Ta2Cr3CN4 (Amm2)

Ta2Cr3CN4 was derived from Ta2Nb3CN4 (Amm2; itself made from NbN by substitution) by replacing Nb by Cr.

The geometry is from PBEsol (420 eV cutoff) under symmetry constraints. Single-point runs followed with r2SCAN. Values from the machine-learned potential PET-OMat-S follow a separate relaxation.

Computing times, on virtual CPUs of a shared Intel Xeon (Granite Rapids) server
Method | k-points | One run
PBEsol | 11×10×10 | 2.3 min on 8 CPUs
r2SCAN | 11×10×10 | 3.7 min on 8 CPUs
PET-OMat-S | n/a | under 1 s on 1 CPU
One run is the wall time to compute the 10-atom cell from scratch, at fixed geometry with those k-points, plus any analysis of its bands, orbitals and charges, which differs between methods.

The density of states is a broadened average over interpolated bands, and can be 20% or more from the value at the Fermi level itself. The formation energy's elemental references include diamond-cubic C. The spins were started parallel, and another order may lie lower.

The crystal is orthorhombic (Amm2). Its primitive cell in JSON:
{"lattice_angstrom": [[-2.7103, 0.0, 0.0], [0.0, 2.7934, 0.0], [0.0, -1.3967, -11.9986]], "species": ["C", "N", "N", "N", "N", "Cr", "Cr", "Cr", "Ta", "Ta"], "fractional": [[0.0, 0.1421, 0.2843], [0.0, 0.9257, 0.8513], [0.0, 0.3298, 0.6595], [0.0, 0.7361, 0.4721], [0.0, 0.5325, 0.065], [0.5, 0.86, 0.7201], [0.5, 0.2672, 0.5343], [0.5, 0.6741, 0.3482], [0.5, 0.4616, 0.9232], [0.5, 0.071, 0.142]]}

Formation energy (eV/atom): PBEsol gives −0.717, PET-OMat-S gives −0.619
Spin moment per atom (μB): PBEsol gives 0.04, r2SCAN gives 0.16
Volume per atom (Å³): PBEsol gives 9.08, PET-OMat-S gives 9.34
Bulk modulus (GPa): PET-OMat-S gives 297
Density of states at E_F (states/eV per atom): PBEsol gives 0.45, r2SCAN gives 0.31

It has no band gap in PBEsol, and the states at the Fermi level are mainly Cr d.

At 0 K, PET-OMat-S finds no imaginary vibration in a supercell of 80 atoms.